NaIF6 (R-3)

NaIF6 was built from AgIF6 (R-3) by replacing Ag by Na. Relaxed with PBEsol (VASP) in place of PBEsol (our DFT code), this cell has proportions that differ by 6%, so its geometry is uncertain.

How was it computed?
Structure relaxed by PBEsol in our DFT code. Relaxed separately: the hybrid HSE06 (VASP) and the hybrid PBE0+SOC (our DFT code).

Computing times, on virtual CPUs of a shared AMD EPYC server
Method | k-points | One run
PBEsol (our DFT code) | 6×6×6 | 20 s on 1 CPU
PBE0+SOC (our DFT code) | 3×3×3 | 2 min on 2 CPUs
HSE06 (VASP) | 3×3×3 | not given
One run is the wall time to compute the 8-atom cell from scratch, at fixed geometry with those k-points, plus any analysis of its bands, orbitals and charges, which differs between methods. Semilocal runs correct the energies, forces and stresses of PBE0+SOC (our DFT code) and HSE06 (VASP) for a coarse k-mesh, and a single run's time leaves them out.

The PBE0+SOC k-mesh misses a band edge, which was reached by a step of 0.09 eV along the PBEsol bands. The formation energy's elemental references include the I2 molecule. PBE0 is a global hybrid on PBE. PBE0 typically makes a semiconductor's gap 0.5 eV too wide. The HSE06 k-mesh is coarse, which can put its gap about 0.05 eV off.

What does the calculation predict?
Property | PBEsol | HSE06 | PBE0+SOC
Band gap (eV) | 4.16 | 5.47 | 5.73
Formation energy (eV/atom) | −1.972 | −1.908 | n/a
Volume per atom (Å³) | 18.72 | 18.42 | 19.50
Mean static permittivity | 4.5 | n/a | n/a
Bulk modulus (GPa) | 4 | n/a | 5
Mean electronic permittivity | 2.06 | n/a | n/a

In PBEsol the gap is nearly direct; the valence edge is mainly F p; the conduction edge is mainly I p and F p. In VASP, PBEsol gives a volume per atom of 17.19 Å³. Rev-vdW-DF2 in the program VASP has no result, as it relaxes the parent to another structure. Local-orbital BLYP+D3 in the program SIESTA has no result, as its relaxation didn't settle in 14 steps.

What is known of its stability?
At 0 K, PBEsol finds no imaginary vibration at the zone centre.

Where are the atoms?
The crystal is trigonal (R-3). Its primitive cell in POSCAR format:
NaIF6
1.0
2.9422 1.6987 4.9938
-2.9422 1.6987 4.9938
0 -3.3974 4.9938
F Na I
6 1 1
Direct
0.7301 0.1915 0.3478
0.2699 0.8085 0.6522
0.1915 0.3478 0.7301
0.8085 0.6522 0.2699
0.3478 0.7301 0.1915
0.6522 0.2699 0.8085
0 0 0
0.5 0.5 0.5

Na has 6 F at 2.32 Å; I has 6 F at 2.00 Å.